Trigonal K4CdNi3F12 from first principles

The starting structure is that of Cs4CdNi3F12 (R-3m), with Cs replaced by K.

Method
VASP relaxed the atoms and the lattice in PBE+U, with PBE PAW potentials (F, K_sv, Ni_pv, Cd), a 520 eV cutoff, Gaussian smearing of 0.05 eV, U = 6.2 eV on Ni d and 4×4×4 k-points along the computed cell's own vectors. r2SCAN was run once at that geometry, with no U, from the same starting spins. The spins are collinear and spin–orbit coupling is left out, so no moment has an orbital part. An atom's moment is the part within a sphere round it, so the atoms' moments needn't add up to the cell's. In a test, such moments on V to Ni lay typically 0.2 to 0.4 μB from measured ordered moments. In a test, a search of spin orders like the one below ended with antiparallel spins for three in four known antiferromagnets, and with parallel ones for seven in eight ferromagnets.

Computing times, on virtual CPUs of a shared server
Method | k-points | Work | Runs | Total CPU time
PBE+U (VASP) | 4×4×4 | 1 cell of 20 atoms, relaxed | 4 | 2.6 h
r2SCAN (VASP) | 4×4×4 | 1 cell of 20 atoms, fixed geometry | 1 | 2.1 h
A total includes any relaxation, mostly from another method's geometry, and further runs for band edges, spin states, other properties or references, whose cells and meshes can differ.

A machine-learned potential finds that the relaxed structure, once disturbed, distorts and gains about 7 meV per atom or more. The PBE+U formation energy is against the pure elements, each relaxed by the same method but with no U on Ni. It includes the fitted corrections of Wang et al. (2021) that the Materials Project uses: −0.462 eV for each F and −2.541 eV for each Ni. In a test on known compounds, such values lay typically 0.05 eV per atom from measured enthalpies, and over 0.18 in one case of ten. It doesn't show whether the crystal is stable against other compounds.

Structure
The crystal is trigonal, R-3m (No. 166, hexagonal axes), with a = 5.954 Å, c = 30.394 Å. These and the sites are of the conventional cell, and the computed one has 20 atoms.

Element | Site | Position | Spin moment in PBE+U (μB) | Spin moment in r2SCAN (μB)
F | 18h | 0.0295, 0.5148, 0.1245 | 0.05 | 0.08
F | 18h | 0.1709, 0.3419, 0.0449 | 0.02 | 0.04
K | 6c | 0, 0, 0.2785 | 0.00 | 0.00
K | 6c | 0, 0, 0.1296 | 0.00 | 0.00
Ni | 6c | 0, 0, 0.4127 | 1.83 | 1.75
Ni | 3b | 0, 0, 1/2 | 1.82 | 1.74
Cd | 3a | 0, 0, 0 | 0.02 | 0.02

Results
Net spin moment of the 20-atom cell: PBE+U gives 6.00 μB, r2SCAN gives 6.00 μB
Formation energy: PBE+U gives −2.657 eV/atom
Volume: PBE+U gives 15.55 Å³ per atom

In PBE+U the state given has parallel spins, and a gap at the computed k-points. Its spins started with sizes of 3 μB on Ni. The crystal was first relaxed from a start with parallel spins, and two other patterns of signs were then tried at that geometry. The first state is the one given. The nearest other had antiparallel spins that don't cancel, with a net moment of 2.00 μB for this cell, and lay within 1 meV per atom of Ni of it, above or below. So small a difference leaves the true order open. The relaxation kept the symmetry of the atoms and their starting spins. Any distortions of under 0.02 Å were then averaged out.